Relaxed structures: Y2Pt2In3

Films of Y2Pt2In3 with (001) faces were cut to different thicknesses. Each has the bulk's composition, and bare surfaces. Indices refer to the conventional cell of the ordered crystal (C2/m). The in-plane lattice was held at the bulk's, and all atoms relaxed.

The (001) surface of Y2Pt2In3 (C2/m), 6.8 Å film, relaxed in r2SCAN:
7
Lattice="5.6489 0.0351 0 -1.7098 4.0139 0 0 0 19.0055" pbc="T T F"
In 0.984 2.79 6.493
Pt 1.042 0.444 8.015
Y 4.018 1.711 8.162
In 1.381 2.96 9.503
Y 0.455 0.194 10.844
Pt 3.431 1.461 10.991
In 1.779 3.129 12.512

The (001) surface of Y2Pt2In3 (C2/m), 6.8 Å film, relaxed in PBEsol:
7
Lattice="5.5572 0 0 -1.707 4.0072 0 0 0 19.0055" pbc="T T F"
In 0.998 2.792 6.513
Pt 1.027 0.437 8.015
Y 3.942 1.679 8.174
In 1.341 2.938 9.503
Y 0.447 0.19 10.832
Pt 3.361 1.432 10.991
In 1.684 3.084 12.492

The (001) surface of Y2Pt2In3 (C2/m), 20.3 Å film, relaxed in r2SCAN:
21
Lattice="5.6489 0.0351 0 -1.7098 4.0139 0 0 0 32.5695" pbc="T T F"
In 0.941 2.772 6.451
Pt 0.95 0.405 7.955
Y 3.927 1.673 8.052
In 1.286 2.919 9.446
Y 0.234 0.1 10.779
Pt 3.149 1.341 10.905
In 1.391 2.963 12.455
In 4.409 1.878 13.278
Y 1.615 0.688 14.891
Pt 2.631 3.492 14.857
In 4.473 1.905 16.285
Pt 0.666 0.284 17.712
Y 1.681 3.087 17.679
In 4.537 1.932 19.292
In 1.906 0.812 20.114
Pt 0.148 2.434 21.664
Y 3.062 3.676 21.791
In 2.01 0.856 23.123
Y -0.631 2.103 24.517
Pt 2.346 3.37 24.615
In 2.355 1.003 26.118

The (001) surface of Y2Pt2In3 (C2/m), 20.3 Å film, relaxed in PBEsol:
21
Lattice="5.5572 0 0 -1.707 4.0072 0 0 0 32.5695" pbc="T T F"
In 0.945 2.77 6.503
Pt 0.936 0.399 8.001
Y 3.852 1.641 8.101
In 1.234 2.893 9.48
Y 0.228 0.097 10.813
Pt 3.075 1.31 10.927
In 1.352 2.943 12.481
In 4.327 1.843 13.292
Y 1.584 0.675 14.893
Pt 2.581 3.467 14.876
In 4.388 1.869 16.285
Pt 0.639 0.272 17.694
Y 1.636 3.064 17.676
In 4.45 1.896 19.278
In 1.867 0.795 20.088
Pt 0.145 2.429 21.642
Y 2.992 3.642 21.757
In 1.986 0.846 23.089
Y -0.633 2.098 24.469
Pt 2.283 3.34 24.568
In 2.275 0.969 26.067
